Relaxed structures: InAl3PAs3

One point defect at a time was put into InAl3PAs3: Al vacancy (site 2 of 3); Al-on-P antisite. The perfect cell has 32 atoms. Its lattice was held, and the atoms relaxed.

InAl3PAs3 (Pm), relaxed in PBEsol (VASP):
{"group": "Pm", "cell": {"a": 6.633, "b": 4.038, "c": 6.999, "beta": 90.08}, "sites": [["Al", "1a", 0.505, 0, 0.8447], ["Al", "1a", 0.9881, 0, 0.1681], ["Al", "1b", 0.5035, 0.5, 0.3225], ["As", "1a", 0.1361, 0, 0.8525], ["As", "1b", 0.13, 0.5, 0.3143], ["As", "1b", 0.6059, 0.5, 0.6647], ["In", "1b", 0.0005, 0.5, 0.664], ["P", "1a", 0.6269, 0, 0.1693]]}

A neutral Al vacancy (site 2 of 3) in InAl3PAs3 (Pm), 32-atom cell, relaxed in PBEsol (VASP):
31
Lattice="-6.6284 0 -6.9943 6.6382 0 -7.0036 6.6333 -8.075 -0.0046" pbc="T T T"
P 4.18 -3.995 -12.807
Al -0.014 0 -12.846
Al 3.404 -6.044 -11.761
Al 3.338 -1.914 -11.791
As 0.86 -2.026 -11.743
As 4.016 -6.095 -9.326
As -2.617 -1.98 -9.322
As 3.941 -1.979 -9.342
In 6.644 -6.215 -9.233
In 0.01 -1.86 -9.228
As 0.9 -4.092 -8.155
As 7.534 -3.983 -8.159
Al 3.38 -4.049 -8.086
Al -3.305 0 -7.966
Al 3.275 0 -7.934
As 0.844 0 -7.119
Al -0.062 -4.026 -5.89
Al 6.571 -4.049 -5.894
P 4.175 -4.081 -5.808
P -2.358 0 -5.81
P 4.259 0 -5.76
As 7.557 -6.206 -5.104
As 0.924 -1.869 -5.099
Al 3.333 -6.161 -4.792
Al 3.399 -2.031 -4.762
As 0.855 -6.049 -4.744
In 6.563 -6.143 -2.589
In -0.071 -1.932 -2.584
As 3.936 -6.097 -2.343
Al 3.375 -4.026 -1.087
As 0.878 0 -1.112

A neutral Al-on-P antisite in InAl3PAs3 (Pm), 32-atom cell, spin-polarized, relaxed in PBEsol (VASP):
32
Lattice="-6.6284 0 -6.9943 6.6382 0 -7.0036 6.6333 -8.075 -0.0046" pbc="T T T"
P 4.177 -4.089 -12.832
Al -0.046 0 -12.808
Al 3.391 -6.071 -11.771
As 0.845 -2.041 -11.773
Al 3.316 -2.17 -11.715
As 4.022 -6.036 -9.381
As -2.611 -2.039 -9.377
In 6.63 -6.056 -9.33
As 4.005 -2.056 -9.333
In -0.004 -2.02 -9.325
Al -3.347 0 -8.233
Al 3.342 -4.056 -8.07
Al 3.385 0 -8.113
As 0.902 -4.045 -8.021
As 7.535 -4.03 -8.026
As 0.939 0 -8.042
Al -0.084 -4.03 -5.817
P 4.172 -3.986 -5.833
Al 6.55 -4.045 -5.822
Al -2.509 0 -5.782
Al 0.082 0 -5.783
P 4.184 0 -5.839
As 0.84 -6.034 -4.774
As 7.552 -6.023 -4.777
As 0.918 -2.052 -4.772
Al 3.386 -2.004 -4.772
Al 3.311 -5.905 -4.716
In 6.604 -6.037 -2.364
In -0.029 -2.038 -2.359
As 4 -6.019 -2.334
Al 3.337 -4.019 -1.071
As 0.854 0 -1.057
